Computed properties of Ag2ZnSnSe2S2 (C2)

This crystal was modelled from Ag2ZnSnS4 (I-42m) by replacing 50% of the S by Se in an ordered pattern.

Method
Structure relaxed by PBE in the program VASP. Also run on that structure: the hybrid HSEsol (our DFT code) and r2SCAN (our DFT code). Relaxed separately: the machine-learned potential PET-OMat-S.

Computing times, on virtual CPUs of a shared Intel Xeon (Granite Rapids) server
Method | k-points | One run
PBE (VASP) | 5×5×5 | not given
r2SCAN (our DFT code) | 5×5×5 | 4 min on 1 CPU
HSEsol (our DFT code) | 3×3×3 | 6.9 min on 1 CPU
PET-OMat-S | n/a | under 1 s on 1 CPU
One run is the wall time to compute the 8-atom cell from scratch, at fixed geometry with those k-points, plus any analysis of its bands, orbitals and charges, which differs between methods.

The formation energy's elemental references include the S8 molecule.

Structure
The crystal is monoclinic (C2). Its primitive cell in extended XYZ format, in Å:
8
Lattice="-4.0281 0 -4.0281 -4.048 -0.0044 4.048 -0.0065 6.1944 4.0346" pbc="T T T"
Se -6.125 4.673 4.058
Se -4.024 1.517 -2.07
S -1.985 4.793 4.046
S -4.037 1.397 2.07
Zn -0.05 0 -0.05
Ag -5.91 3.099 1.916
Ag -2.139 3.091 2.172
Sn -4.017 -0.002 0.031

Zn has 2 S at 2.38 and 2 Se at 2.52 Å; Ag has 2 S at 2.54 to 2.55 and 2 Se at 2.67 to 2.68 Å; Sn has 2 S at 2.47 and 2 Se at 2.59 Å.

Stability
At 0 K, PET-OMat-S finds no imaginary vibration in a supercell of 64 atoms.

Properties
Property | Method and value
Band gap (eV) | PBE gives 0.02, HSEsol gives 0.74, r2SCAN gives 0.27
Formation energy (eV/atom) | PBE gives −0.359, PET-OMat-S gives −0.370
Volume per atom (Å³) | PBE gives 25.26, PET-OMat-S gives 25.26
Bulk modulus (GPa) | PET-OMat-S gives 50

The PBE gap is so narrow that the bands may be crossed or inverted.